Relaxed structures: YScAl4N6

In YScAl4N6, one N atom in 18 (site 2 of 4) was replaced by C, O or Ge. All runs used one cell of 36 atoms, in which the atoms and the lattice relaxed.

C substituting for N (site 2 of 4) in YScAl4N6 (Cm), 1 in 18, spin-polarized, relaxed in PBEsol (VASP):
36
Lattice="-5.7538 -0.0062 -5.0955 -2.8573 -5.0106 5.0675 -2.8185 4.9564 5.036" pbc="T T T"
Al -6.683 -1.75 -2.497
Sc -3.921 -0.03 -2.453
Al -6.665 1.709 -2.523
Al -7.647 -3.328 0.043
Al -4.782 1.688 0.03
Al -7.622 3.24 -0.013
Al -4.766 -1.714 0.054
Y -7.565 -0.077 0.14
Y -1.846 -0.037 0.177
N -4.083 -0.007 0.518
N -6.557 1.848 0.602
N -6.513 -1.982 0.681
Al -6.717 1.685 2.474
Al -3.737 3.287 2.508
Al -3.78 -3.234 2.592
Al -6.651 -1.798 2.553
Sc -9.644 -0.051 2.636
Sc -3.945 -0.007 2.667
N -7.529 -0.063 2.798
N -1.797 -0.014 2.861
N -7.718 -3.246 3.188
N -1.992 -3.179 3.243
N -4.859 -1.81 3.221
C -4.899 1.862 3.223
N -7.712 3.143 3.19
N -1.963 3.174 3.188
Al -4.752 -1.755 5.119
Y -7.494 0.007 5.174
Al -4.69 1.641 5.186
N -9.74 -0.077 5.508
N -4.037 -0.072 5.612
N -6.522 -1.936 5.698
N -3.654 -3.135 5.754
N -6.455 1.91 5.754
N -3.594 3.034 5.769
N -7.459 -0.002 7.886

O substituting for N (site 2 of 4) in YScAl4N6 (Cm), 1 in 18, spin-polarized, relaxed in PBEsol (VASP):
36
Lattice="-5.6948 0.0086 -4.9895 -2.8318 -5.007 4.9807 -2.8637 5.045 4.9994" pbc="T T T"
Al -6.605 -1.73 -2.451
Al -6.612 1.762 -2.451
Sc -3.918 0.029 -2.374
Al -7.597 -3.29 0.026
Al -4.765 -1.69 0.071
Al -4.762 1.723 0.064
Al -7.607 3.341 0.072
Y -7.488 0.033 0.225
Y -1.863 0.018 0.249
N -4.127 0.018 0.561
N -6.511 -1.925 0.658
N -6.485 2 0.717
Al -3.751 -3.279 2.524
Al -6.596 -1.738 2.523
Al -6.664 1.801 2.556
Al -3.746 3.34 2.557
Sc -9.59 0.022 2.662
Sc -3.93 -0.008 2.728
N -7.375 0.037 2.814
N -1.753 0.001 2.808
N -1.956 -3.204 3.119
N -4.809 -1.844 3.15
N -7.664 -3.159 3.165
O -4.859 1.927 3.212
N -7.674 3.246 3.175
N -1.991 3.177 3.178
Al -4.749 -1.712 5.042
Al -4.768 1.748 5.128
Y -7.502 0.001 5.194
N -9.766 0.049 5.445
N -4.087 0.034 5.389
N -6.521 1.967 5.639
N -3.639 -3.064 5.651
N -6.483 -1.946 5.698
N -3.668 3.122 5.652
N -7.447 0.017 7.81

Ge substituting for N (site 2 of 4) in YScAl4N6 (Cm), 1 in 18, spin-polarized, relaxed in PBEsol (VASP):
36
Lattice="-5.78 -0.0288 -5.25 -2.889 -5.0592 5.2215 -2.7745 4.919 5.1496" pbc="T T T"
Al -6.691 1.634 -2.651
Sc -3.875 -0.083 -2.569
Al -6.687 -1.748 -2.497
Al -4.78 1.652 -0.067
Al -7.576 3.145 -0.053
Al -4.791 -1.698 -0.014
Y -1.74 -0.161 0.022
Al -7.683 -3.373 0.057
Y -7.789 -0.156 0.071
N -3.973 -0.021 0.322
N -6.585 1.678 0.514
N -6.549 -1.976 0.671
Sc -3.827 -0.299 2.428
Al -6.92 1.533 2.36
Al -3.6 3.431 2.396
Al -6.696 -1.849 2.585
Al -3.84 -3.226 2.747
N -7.621 -0.169 2.841
Sc -9.679 -0.166 2.858
N -1.793 -0.043 2.956
N -7.746 -3.344 3.205
N -7.676 3.042 3.257
N -1.945 3.12 3.296
N -2.027 -3.143 3.383
N -4.924 -1.825 3.367
Ge -4.871 1.784 3.464
Y -7.388 0.076 5.223
Al -4.809 -1.817 5.262
N -9.685 -0.185 5.579
N -6.609 -1.949 5.772
Al -4.657 1.585 5.776
N -3.703 -3.232 5.899
N -4.18 -0.202 6.058
N -6.451 2.025 6.061
N -3.449 2.966 6.071
N -7.409 -0.002 8.029
